Monoclinic Ta2TiVC4 from first principles

The starting structure is that of TiTaC2 (R-3m), with half of the Ti replaced by V in one ordered arrangement.

Method
We optimised the atoms and lattice with plane-wave PBEsol in GPAW, keeping the symmetry. For comparison we relaxed it with the machine-learned potential PET-OMAD-S.

Computing times, on virtual CPUs of a shared server
Method | k-points | One run
PBEsol (GPAW) | 13×13×7 | 3.8 min on 8 CPUs
r2SCAN (VASP) | 13×13×7 | not given
PET-OMAD-S | n/a | under 1 s on 1 CPU
One run is the wall time to compute the 8-atom cell from scratch, at fixed geometry with those k-points, plus any analysis of its bands, orbitals and charges, which differs between methods.

The density of states is a broadened average over interpolated bands, and can be 20% or more from the value at the Fermi level itself. The formation energy's elemental references include diamond-cubic C.

Structure
Monoclinic, C2/m (No. 12), with a = 10.123 Å, b = 3.077 Å, c = 5.328 Å, β = 100.1°
C 4i (0.3787, 0, 0.129), 4i (0.1199, 0, 0.377)
Ti 2a (0, 0, 0)
V 2d (0, 1/2, 1/2)
Ta 4i (0.7491, 0, 0.250)

Properties
Formation energy (eV/atom): PBEsol gives −0.690, PET-OMAD-S gives −0.725
Volume per atom (Å³): PBEsol gives 10.21, PET-OMAD-S gives 10.15
Bulk modulus (GPa): PET-OMAD-S gives 282
Density of states at E_F (states/eV per atom): PBEsol gives 0.41

It has no band gap in PBEsol, and the states at the Fermi level are mainly V d and Ta d.

Stability
At 0 K, PET-OMAD-S finds no imaginary vibration in a supercell of 64 atoms.